Relaxed structures: Mg4La2PtCu

One point defect at a time was put into Mg4La2PtCu: La-on-Mg antisite (next to 2 Cu, 5 La, 4 Mg and 1 Pt); La vacancy (next to 10 Mg and 3 Pt). The perfect cell has 32 atoms. Its lattice was held, and the atoms relaxed.

Mg4La2PtCu (Amm2), relaxed in r2SCAN:
{"group": "Amm2", "cell": {"a": 8.227, "b": 4.401, "c": 10.354}, "sites": [["Cu", "2b", 0.5, 0, 0.1702], ["La", "2a", 0, 0, 0.9973], ["La", "2b", 0.5, 0, 0.8834], ["Mg", "4c", 0.1941, 0, 0.283], ["Mg", "4c", 0.3047, 0, 0.5935], ["Pt", "2a", 0, 0, 0.7133]]}

A neutral La-on-Mg antisite (next to 2 Cu, 5 La, 4 Mg and 1 Pt) in Mg4La2PtCu (Amm2), 32-atom cell, relaxed in r2SCAN:
32
Lattice="0 -8.8015 0 8.2268 -4.4007 0 0 0 10.3544" pbc="T T T"
La 8.194 -4.401 0.052
La 4.103 -8.801 1.182
La 4.095 -4.401 1.203
Mg 6.655 -11.007 2.238
Mg 6.655 -6.596 2.238
Mg 1.587 -6.533 2.174
Mg 1.587 -2.268 2.174
Pt 0.048 -8.801 2.945
Pt 0 -4.401 2.926
Cu 4.185 -6.539 3.372
Cu 4.185 -2.263 3.372
Mg 5.809 -8.801 4.194
Mg 2.51 -4.401 4.198
Mg 5.789 -4.401 4.197
La 2.58 -8.801 4.372
La 8.216 -10.949 5.244
La 8.216 -6.654 5.244
La 4.126 -6.535 6.4
La 4.126 -2.266 6.4
Mg 6.579 -8.801 7.413
Mg 1.581 -4.401 7.435
Mg 6.646 -4.401 7.405
Mg 1.55 -8.801 7.528
Pt 8.186 -10.973 8.182
Pt 8.186 -6.63 8.182
Cu 4.071 -8.801 8.576
Cu 4.109 -4.401 8.582
Mg 5.683 -11.013 9.379
Mg 2.487 -6.591 9.395
Mg 5.683 -6.59 9.379
Mg 2.487 -2.211 9.395
La 8.172 -8.801 10.338

A neutral La-on-Mg antisite (next to 2 Cu, 5 La, 4 Mg and 1 Pt) in Mg4La2PtCu (Amm2), 32-atom cell, relaxed in PBEsol:
32
Lattice="0 -8.6672 0 8.1866 -4.3336 0 0 0 10.2462" pbc="T T T"
La 8.157 -4.334 0.032
La 4.092 -8.667 1.185
La 4.081 -4.334 1.205
Mg 1.592 -6.446 2.136
Mg 1.592 -2.221 2.136
Mg 6.614 -10.843 2.186
Mg 6.614 -6.492 2.186
Pt 0.043 -8.667 2.932
Pt 0.001 -4.334 2.903
Cu 4.159 -6.441 3.339
Cu 4.159 -2.226 3.339
Mg 5.775 -8.667 4.17
Mg 2.5 -4.334 4.17
Mg 5.751 -4.334 4.179
La 2.584 -8.667 4.342
La 8.183 -10.788 5.167
La 8.183 -6.546 5.167
La 4.093 -6.441 6.347
La 4.093 -2.227 6.347
Mg 6.54 -8.667 7.31
Mg 1.577 -4.334 7.333
Mg 6.597 -4.334 7.301
Mg 1.543 -8.667 7.427
Pt 8.148 -10.807 8.097
Pt 8.148 -6.527 8.097
Cu 4.049 -8.667 8.487
Cu 4.086 -4.334 8.494
Mg 5.655 -10.844 9.3
Mg 2.478 -6.488 9.319
Mg 5.655 -6.49 9.3
Mg 2.478 -2.179 9.319
La 8.136 -8.667 10.224

A neutral La vacancy (next to 10 Mg and 3 Pt) in Mg4La2PtCu (Amm2), 32-atom cell, relaxed in r2SCAN:
{"group": "Cmm2", "cell": {"a": 8.801, "b": 16.454, "c": 10.354}, "sites": [["Cu", "4c", 0.25, 0.25, 0.3291], ["Cu", "4e", 0, 0.2501, 0.8315], ["La", "2b", 0, 0.5, 0.9992], ["La", "4c", 0.25, 0.25, 0.6222], ["La", "4d", 0.2456, 0, 0.5005], ["La", "4e", 0, 0.2577, 0.1149], ["Mg", "4e", 0, 0.0922, 0.7338], ["Mg", "4e", 0, 0.1552, 0.4061], ["Mg", "4e", 0, 0.3495, 0.4053], ["Mg", "4e", 0, 0.4017, 0.7146], ["Mg", "8f", 0.2396, 0.0949, 0.2107], ["Mg", "8f", 0.2445, 0.1479, 0.9099], ["Pt", "2a", 0, 0, 0.2999], ["Pt", "2b", 0, 0.5, 0.2801], ["Pt", "4d", 0.2402, 0.5, 0.7766]]}

A neutral La vacancy (next to 10 Mg and 3 Pt) in Mg4La2PtCu (Amm2), 32-atom cell, relaxed in PBEsol:
{"group": "Cmm2", "cell": {"a": 8.667, "b": 16.373, "c": 10.246}, "sites": [["Cu", "4c", 0.25, 0.25, 0.3292], ["Cu", "4e", 0, 0.2505, 0.8316], ["La", "2b", 0, 0.5, 0.997], ["La", "4c", 0.25, 0.25, 0.6235], ["La", "4d", 0.2477, 0, 0.4992], ["La", "4e", 0, 0.2584, 0.1173], ["Mg", "4e", 0, 0.0927, 0.729], ["Mg", "4e", 0, 0.1551, 0.4093], ["Mg", "4e", 0, 0.3492, 0.407], ["Mg", "4e", 0, 0.4008, 0.7125], ["Mg", "8f", 0.2383, 0.0951, 0.2081], ["Mg", "8f", 0.2427, 0.1479, 0.9116], ["Pt", "2a", 0, 0, 0.3018], ["Pt", "2b", 0, 0.5, 0.2803], ["Pt", "4d", 0.2396, 0.5, 0.7776]]}
